Relaxed structures: Hf3ZrTi4Si8

One point defect at a time was put into Hf3ZrTi4Si8: Si vacancy (site 6 of 8); Ti vacancy (site 1 of 4). The perfect cell has 32 atoms. Its lattice was held, and the atoms relaxed.

A neutral Si vacancy (site 6 of 8) in Hf3ZrTi4Si8 (Pm), 32-atom cell, relaxed in PBEsol:
31
Lattice="0 -7.3844 0 6.6894 -3.6922 -0.0025 -0.0038 3.6922 10.1795" pbc="T T T"
Ti 1.226 -7.389 0.659
Ti 1.226 -3.688 0.659
Si 3.088 -5.538 0.798
Si 3.082 -1.846 0.802
Si 6.428 -9.231 1.738
Si 6.415 -5.538 1.745
Ti 4.569 -7.394 1.889
Ti 4.569 -3.682 1.889
Ti 2.144 -5.538 3.135
Si 0.344 -3.685 3.182
Ti 2.177 -1.846 3.16
Si 0.344 -0.007 3.182
Si 3.564 -7.322 4.316
Si 3.564 -3.754 4.316
Hf 5.514 -5.538 4.41
Hf 5.503 -1.846 4.388
Zr 1.196 -3.729 5.746
Si 3.069 -1.846 5.708
Zr 1.196 0.037 5.746
Si 6.374 -5.538 6.931
Hf 4.461 -3.721 6.977
Si 6.358 -1.846 6.985
Hf 4.461 0.029 6.977
Hf 2.17 -1.846 8.307
Hf 2.145 1.846 8.357
Si 0.209 -3.683 8.452
Si 0.209 -0.01 8.452
Ti 5.477 -5.538 9.547
Si 3.678 -3.692 9.541
Si 3.678 0 9.541
Ti 5.481 -1.846 9.551

A neutral Ti vacancy (site 1 of 4) in Hf3ZrTi4Si8 (Pm), 32-atom cell, relaxed in PBEsol:
31
Lattice="0 -7.3844 0 6.6894 -3.6922 -0.0025 -0.0038 3.6922 10.1795" pbc="T T T"
Ti 1.223 -7.384 0.657
Ti 1.265 -3.692 0.654
Si 3.155 -5.592 0.852
Si 3.155 -1.792 0.852
Si 6.358 -9.195 1.741
Si 6.358 -5.574 1.741
Ti 4.582 -3.692 1.877
Si 0.332 0 3.12
Ti 2.122 -5.513 3.176
Si 0.293 -3.692 3.161
Ti 2.122 -1.871 3.176
Si 3.603 -7.384 4.192
Si 3.59 -3.692 4.246
Hf 5.517 -5.523 4.405
Hf 5.517 -1.861 4.405
Si 3.05 -5.555 5.738
Zr 1.155 -3.692 5.711
Si 3.05 -1.829 5.738
Zr 1.133 0 5.717
Si 6.378 -5.54 6.98
Hf 4.481 -3.692 6.989
Si 6.378 -1.844 6.98
Hf 4.469 0 7.021
Hf 2.166 -5.527 8.331
Hf 2.166 -1.857 8.331
Si 0.234 -3.692 8.465
Si 0.232 0 8.48
Ti 5.485 -5.571 9.537
Ti 5.485 -1.814 9.537
Si 3.711 -3.692 9.564
Si 3.637 0 9.581
